Tetragonal MnCoF4 from first principles

The starting structure is that of MnF2 (P-42m), with the Mn on one of its sites replaced by Co.

Method
VASP relaxed the atoms and the lattice in PBE+U, with PBE PAW potentials (F, Mn_pv, Co), a 520 eV cutoff, Gaussian smearing of 0.05 eV, U = 3.9 eV on Mn d, U = 3.32 eV on Co d and 5×5×2 k-points along the computed cell's own vectors. r2SCAN was run once at that geometry, with no U, from the same starting spins. The spins are collinear and spin–orbit coupling is left out, so no moment has an orbital part. An atom's moment is the part within a sphere round it, so the atoms' moments needn't add up to the cell's. In a test, such moments on V to Ni lay typically 0.2 to 0.4 μB from measured ordered moments. In a test, a search of spin orders like the one below ended with antiparallel spins for three in four known antiferromagnets, and with parallel ones for seven in eight ferromagnets.

Computing times, on virtual CPUs of a shared server
Method | k-points | Work | Runs | Total CPU time
PBE+U (VASP) | 5×5×2 | 1 cell of 24 atoms, relaxed | 10 | 3.3 h
r2SCAN (VASP) | 5×5×2 | 1 cell of 24 atoms, fixed geometry | 1 | 98 min
A total includes any relaxation, mostly from another method's geometry, and further runs for band edges, spin states, other properties or references, whose cells and meshes can differ.

A machine-learned potential finds that the relaxed structure, once disturbed, distorts and gains about 56 meV per atom or more. The PBE+U formation energy is against the pure elements, each relaxed by the same method but with no U on Mn or Co. It includes the fitted corrections of Wang et al. (2021) that the Materials Project uses: −0.462 eV for each F, −1.668 eV for each Mn and −1.638 eV for each Co. In a test on known compounds, such values lay typically 0.05 eV per atom from measured enthalpies, and over 0.18 in one case of ten. It doesn't show whether the crystal is stable against other compounds.

Structure
The crystal is tetragonal (P-4m2). Its 24-atom cell in extended XYZ format, in Å:
24
Lattice="5.1427 0 0 0 5.1427 0 0 0 10.5207" pbc="T T T"
F 1.286 3.857 4.146
F 3.857 1.286 4.146
F 3.857 3.857 3.67
F 1.286 1.286 3.67
F 3.857 3.857 1.115
F 3.857 1.286 1.59
F 1.286 3.857 1.59
F 1.286 1.286 1.115
F 1.286 3.857 9.406
F 3.857 1.286 9.406
F 3.857 3.857 8.931
F 1.286 1.286 8.931
F 3.857 3.857 6.375
F 3.857 1.286 6.85
F 1.286 3.857 6.85
F 1.286 1.286 6.375
Mn 2.571 2.571 0
Mn 0 0 0
Mn 2.571 2.571 5.26
Mn 0 0 5.26
Co 0 2.571 2.63
Co 2.571 0 2.63
Co 0 2.571 7.891
Co 2.571 0 7.891

Spin moments in μB, in the same order of atoms:
PBE+U: 0.00 0.00 0.00 0.00 0.00 0.00 0.00 0.00 0.00 0.00 0.00 0.00 0.00 0.00 0.00 0.00 4.68 −4.68 −4.68 4.68 2.80 −2.80 −2.80 2.80
r2SCAN: 0.00 0.00 0.00 0.00 0.00 0.00 0.00 0.00 0.00 0.00 0.00 0.00 0.00 0.00 0.00 0.00 4.63 −4.63 −4.63 4.63 2.77 −2.77 −2.77 2.77

Results
Property | Method and value
Net spin moment of the 24-atom cell | PBE+U gives 0.00 μB, r2SCAN gives 0.00 μB
Formation energy | PBE+U gives −2.603 eV/atom
Volume | PBE+U gives 11.59 Å³ per atom

In PBE+U the state given has antiparallel spins that cancel, and a gap at the computed k-points. Its spins started with sizes of 5 μB on Mn and 4 μB on Co. The cell was doubled to hold this order. The crystal was first relaxed from a start with parallel spins, and two other patterns of signs were then tried at that geometry. The lower lay 15 meV per atom of Co or Mn below the first state, so it was relaxed in its turn and is the one given. The first had parallel spins, with a net moment of 32.00 μB for this cell. An order that wasn't tried may lie lower. The relaxation kept the symmetry of the atoms and their starting spins. Any distortions of under 0.02 Å were then averaged out. The crystal started in the space group P-42m and ended in P-4m2. That change may belong to this one state at 0 K, and need not be seen in a sample.